Crystal record: Sn5Si3C4Ge4 (Cm)

Sn5Si3C4Ge4 was modelled from Si2CGe (Pmc21; itself made from SiC by substitution) by replacing 62.5% of the Si by Sn in an ordered pattern.

How was it computed?
VASP relaxed the cell in r2SCAN, with PBE PAW potentials (C, Si, Ge_d, Sn_d), a 520 eV cutoff, Gaussian smearing of 0.1 eV. A copy was also relaxed with PBEsol (GPAW) and the machine-learned potential PET-MAD-S 1.6.

Computing times, on virtual CPUs of a shared Intel Xeon server
Method | k-points | One run
r2SCAN (VASP) | 6×6×6 | not given
r2SCAN (GPAW) | 6×6×6 | 10 min on 8 CPUs
PBEsol (GPAW) | 6×6×6 | 4.8 min on 8 CPUs
MS2 (VASP) | 6×6×6 | not given
mBEEF (VASP) | 6×6×6 | not given
HSE06 (VASP) | 6×6×6 | not given
PET-MAD-S 1.6 | n/a | under 1 s on 1 CPU
One run is the wall time to compute the 16-atom cell from scratch, at fixed geometry with those k-points, plus any analysis of its bands, orbitals and charges, which differs between methods. HSE06 (VASP) takes its exact exchange from every second k-point along each axis.

The formation energy's elemental references include diamond-cubic C. The density of states is a broadened average over interpolated bands, and can be 20% or more from the value at the Fermi level itself.

Where are the atoms?
The crystal is monoclinic (Cm). Its primitive cell in fractional coordinates:
a, b, c = 7.182, 7.182, 7.587 Å; α, β, γ = 75.18°, 105.81°, 63.77°
C 0.3827 0.0063 0.8764
C 0.8697 0.4848 0.8848
C 0.2369 0.5943 0.1426
C 0.7428 0.1203 0.1225
Sn 0.5927 0.8761 0.7121
Sn 0.0881 0.3806 0.7121
Sn 0.196 0.8317 0.8643
Sn 0.6216 0.3436 0.2866
Sn 0.1302 0.835 0.2866
Si 0.7063 0.3281 0.8782
Si 0.0775 0.4411 0.1364
Si 0.585 0.9602 0.1249
Ge 0.7639 0.1266 0.6758
Ge 0.3023 0.5881 0.6758
Ge 0.3584 0.0354 0.3105
Ge 0.846 0.5479 0.3105

What does the calculation predict?
Method | Formation energy (eV/atom) | Volume per atom (Å³) | Bulk modulus (GPa) | Density of states within 0.4 eV of E_F (states/eV per atom)
r2SCAN | 0.372 | 19.00 | n/a | 0.06
PBEsol | 0.380 | 18.86 | n/a | 0.10
PET-MAD-S 1.6 | 0.383 | 18.97 | 93 | n/a

It has no band gap in r2SCAN.

What is known of its stability?
At 0 K, PET-MAD-S 1.6 finds no imaginary vibration at the zone centre. In r2SCAN it is unstable against its elements.